MgRh2PtB (P4/mmm)

The starting structure is a calculated one from the Alexandria database (agm001625915).

We optimised the atoms and lattice with plane-wave r2SCAN in our DFT code, keeping the symmetry. For comparison we relaxed it with the hybrid HSE06 (our DFT code).

Computing times, on virtual CPUs of a shared AMD EPYC server
Method | k-points | One run
r2SCAN (our DFT code) | 9×9×9 | 29 s on 1 CPU
TM (VASP) | 9×9×9 | not given
SCAN (GPAW) | 9×9×9 | not given
HSE06 (our DFT code) | 7×7×7 | 48 s on 2 CPUs
PBEsol+DMFT (w2dynamics) | 14×14×14 | not given
One run is the wall time to compute the 5-atom cell from scratch, at fixed geometry with those k-points, plus any analysis of its bands, orbitals and charges, which differs between methods. DMFT's k-points and times are for primitive cells, which can have fewer atoms, and one run covers its bands and all the iterations of its loop.

The plasma energy is the unscreened one, from the bands' slopes on the Fermi surface, which was sampled on a fine grid of its own, and not on the k-mesh. It is not the plasmon's energy, which is shifted by transitions between bands. Among metals that have been measured, Drude fits to optical data mostly come within 10% of such values for simple and noble metals. They are up to about 40% lower for transition metals and their compounds, and lower still for strongly correlated ones. The mean over directions is a root mean square. Spin-orbit coupling can matter with Pt: in tests on metals with 5d elements, it lowered the plasma energy by 5% typically and 17% at most. The resistivity is only the part that phonons cause in a perfect, ordered crystal, by the Boltzmann equation with harmonic phonons and no thermal expansion. In tests, half of 74 compounds measured 1.1 to 2 times r2SCAN's value, or 1.2 to 2.1 times PBEsol's, in part from their defects. A quarter measured more, carbides often several times as much, and a few about a third less than was computed. Spin-orbit coupling is left out, and can matter with Pt: in tests with Ta, W, Re, Ir and Pt, leaving it out put the resistivity 4 to 36% low. The mean over directions is the inverse of the mean conductivity, and is near a polycrystal's value. HSE06 tends to make a metal's bands too wide and its moments too large, so a GGA is often nearer to measurement.

data_MgRh2PtB
_symmetry_space_group_name_H-M 'P4/mmm'
_symmetry_Int_Tables_number 123
_cell_length_a 4.094
_cell_length_b 4.094
_cell_length_c 4.109
_cell_angle_alpha 90
_cell_angle_beta 90
_cell_angle_gamma 90
loop_
_atom_site_label
_atom_site_fract_x
_atom_site_fract_y
_atom_site_fract_z
B1 0.5 0.5 0.5
Mg1 0 0 0
Rh1 0 0.5 0.5
Pt1 0.5 0.5 0

Formation energy (eV/atom): r2SCAN gives −0.499, HSE06 gives −0.624
Volume per atom (Å³): r2SCAN gives 13.77, HSE06 gives 13.61
Resistivity from phonons at 300 K (mean over directions), in μΩ cm: r2SCAN gives 28.4
Drude plasma energy (mean over directions), in eV: r2SCAN gives 4.11

It has no band gap in r2SCAN, and the states at the Fermi level are mainly Rh d and Pt d. It has none in HSE06 either. Dynamical mean-field theory (PBEsol+DMFT in w2dynamics; U = 4.5 eV and J = 0.67 eV on Rh d) describes the paramagnet at 600 K. Such results depend on U and J. The paramagnet is a Fermi liquid. It has a mass enhancement of 1.2 and no large unscreened d moment.

At 0 K, r2SCAN finds no imaginary vibration in a supercell of 135 atoms, though the machine-learned potential SevenNet-l3i5 finds it unstable, with imaginary vibration in a supercell of 40 atoms (down to 28i cm⁻¹).